Relaxed structures: CdZnO2

In strained CdZnO2, one Zn atom in 9 was replaced by Al or Cu. All runs used one cell of 36 atoms, in which the atoms and the lattice normal to the strained plane relaxed.

CdZnO2 (P3m1), under -2.4% of biaxial strain in the (0001) plane (on the ordered crystal's own axes), relaxed in PBEsol (Quantum ESPRESSO):
{"group": "P3m1", "cell": {"a": 3.292, "c": 5.759}, "sites": [["Cd", "1b", "1/3", "2/3", 0.4816], ["O", "1a", 0, 0, 0.6581], ["O", "1b", "1/3", "2/3", 0.1038], ["Zn", "1a", 0, 0, 0.9925]]}

Al substituting for Zn in CdZnO2 (P3m1), under -2.4% of biaxial strain in the (0001) plane (on the ordered crystal's own axes), 1 in 9, relaxed in PBEsol (Quantum ESPRESSO):
{"group": "R3m", "cell": {"a": 9.876, "c": 17.274}, "sites": [["Al", "3a", 0, 0, 0.6681], ["Cd", "9b", 0.2182, 0.1091, 0.8382], ["Cd", "9b", 0.2207, 0.1104, 0.1733], ["Cd", "9b", 0.2214, 0.4428, 0.1726], ["O", "3a", 0, 0, 0.113], ["O", "3a", 0, 0, 0.4491], ["O", "3a", 0, 0, 0.7702], ["O", "9b", 0.2025, 0.1013, 0.6352], ["O", "9b", 0.2221, 0.4441, 0.9667], ["O", "9b", 0.2221, 0.4442, 0.6308], ["O", "18c", 0, 0.3322, 0.7809], ["Zn", "3a", 0, 0, 0.0018], ["Zn", "3a", 0, 0, 0.3375], ["Zn", "18c", 0.002, 0.3348, 0.6694]]}

Cu substituting for Zn in CdZnO2 (P3m1), under -2.4% of biaxial strain in the (0001) plane (on the ordered crystal's own axes), 1 in 9, spin-polarized, relaxed in PBEsol (Quantum ESPRESSO):
{"group": "R3m", "cell": {"a": 9.876, "c": 17.269}, "sites": [["Cd", "9b", 0.2207, 0.1103, 0.8395], ["Cd", "9b", 0.2221, 0.4443, 0.8397], ["Cd", "9b", 0.2222, 0.4444, 0.1726], ["Cu", "3a", 0, 0, 0.6679], ["O", "3a", 0, 0, 0.1143], ["O", "3a", 0, 0, 0.4473], ["O", "3a", 0, 0, 0.7785], ["O", "9b", 0.222, 0.4441, 0.9659], ["O", "9b", 0.2221, 0.1111, 0.6318], ["O", "9b", 0.2222, 0.4444, 0.6322], ["O", "18c", 0.0007, 0.3338, 0.4474], ["Zn", "3a", 0, 0, 0.0028], ["Zn", "3a", 0, 0, 0.3358], ["Zn", "18c", 0, 0.3327, 0.6693]]}
